Relaxed structures: BaFe2Se4

Films of BaFe2Se4 with (101) faces were cut to different thicknesses. Each has the bulk's composition, and bare surfaces. The in-plane lattice was held at the bulk's, and all atoms relaxed.

The (101) surface of BaFe2Se4 (I4/m), 4.3 Å film, not the ground state, relaxed in r2SCAN (VASP) (doubtful):
7
Lattice="6.1636 0.0115 0 -1.1257 6.06 0 0 0 16.2972" pbc="T T F"
Se 1.653 1.386 6.674
Se 3.747 5.689 7.256
Fe 3.468 1.176 8.049
Ba 1.145 4.176 8.149
Fe -0.052 1.116 8.248
Se 4.707 2.674 9.041
Se 1.762 0.906 9.623

The (101) surface of BaFe2Se4 (I4/m), 4.3 Å film, not the ground state, relaxed in PBEsol (GPAW) (doubtful):
7
Lattice="6.041 0.0001 0 -1.1142 5.9373 0 0 0 16.2972" pbc="T T F"
Se 1.58 1.289 6.681
Se 3.663 5.574 7.123
Fe 3.419 1.188 7.989
Ba 1.114 4.088 8.149
Fe -0.076 1.05 8.308
Se 4.607 2.603 9.174
Se 1.763 0.95 9.616

The (101) surface of BaFe2Se4 (I4/m), 8.6 Å film, not the ground state, relaxed in r2SCAN (VASP) (doubtful):
14
Lattice="6.1636 0.0115 0 -1.1257 6.06 0 0 0 20.6033" pbc="T T F"
Se 1.632 1.109 6.134
Se 4.837 0.135 7.227
Fe 2.893 1.115 7.922
Ba 0.623 3.862 7.924
Se 4.046 2.65 9.232
Fe 5.164 0.652 9.372
Se 1.239 0.841 9.433
Se 3.321 5.627 11.17
Fe -0.604 5.817 11.232
Se 0.514 3.818 11.371
Ba 3.936 2.606 12.68
Fe 1.667 5.353 12.681
Se 0.848 0.273 13.376
Se 2.928 5.359 14.469

The (101) surface of BaFe2Se4 (I4/m), 8.6 Å film, not the ground state, relaxed in PBEsol (GPAW) (doubtful):
14
Lattice="6.041 0.0001 0 -1.1142 5.9373 0 0 0 20.6033" pbc="T T F"
Se 1.516 1.058 6.228
Se 4.831 0.137 7.242
Ba 0.616 3.853 7.929
Fe 2.888 1.145 7.967
Se 3.952 2.7 9.302
Fe 5.058 0.695 9.397
Se 1.252 0.901 9.495
Se 3.206 5.426 11.109
Fe -0.6 5.632 11.206
Se 0.506 3.627 11.301
Fe 1.569 5.182 12.636
Ba 3.841 2.474 12.674
Se 0.74 0.252 13.361
Se 2.941 5.268 14.375

The (101) surface of BaFe2Se4 (I4/m), 12.9 Å film, not the ground state, relaxed in r2SCAN (VASP) (doubtful):
21
Lattice="6.1636 0.0115 0 -1.1257 6.06 0 0 0 24.9095" pbc="T T F"
Se 1.566 1.086 6.2
Se 4.828 0.033 7.263
Fe 2.889 1.03 7.916
Ba 0.774 3.935 8.05
Se 4.086 2.655 9.058
Fe 5.195 0.707 9.356
Se 1.266 0.995 9.643
Se 3.261 5.449 10.902
Fe -0.744 5.776 11.332
Se 0.215 3.774 11.595
Ba 3.415 2.292 12.455
Se 0.452 0.799 13.314
Fe 0.285 4.857 13.578
Se 2.443 5.195 14.007
Se -0.599 3.578 15.267
Fe 1.635 3.877 15.554
Se 2.744 1.929 15.851
Ba -0.108 0.638 16.86
Fe 3.941 3.554 16.994
Se 2.002 4.551 17.647
Se 5.264 3.498 18.709

The (101) surface of BaFe2Se4 (I4/m), 12.9 Å film, not the ground state, relaxed in PBEsol (GPAW) (doubtful):
21
Lattice="6.041 0.0001 0 -1.1142 5.9373 0 0 0 24.9095" pbc="T T F"
Se 1.464 1.022 6.309
Se 4.842 0.152 7.285
Fe 2.869 1.116 7.99
Ba 0.791 3.94 8.116
Se 4.004 2.739 9.165
Fe 5.072 0.762 9.421
Se 1.266 1.037 9.69
Se 3.134 5.32 10.924
Fe -0.741 5.669 11.344
Se 0.229 3.666 11.576
Ba 3.343 2.239 12.455
Se 0.416 0.811 13.333
Fe 0.272 4.746 13.566
Se 2.438 5.095 13.985
Se -0.621 3.441 15.22
Fe 1.614 3.715 15.489
Se 2.682 1.739 15.744
Ba 5.895 0.537 16.793
Fe 3.818 3.361 16.919
Se 1.845 4.326 17.625
Se 5.222 3.455 18.6
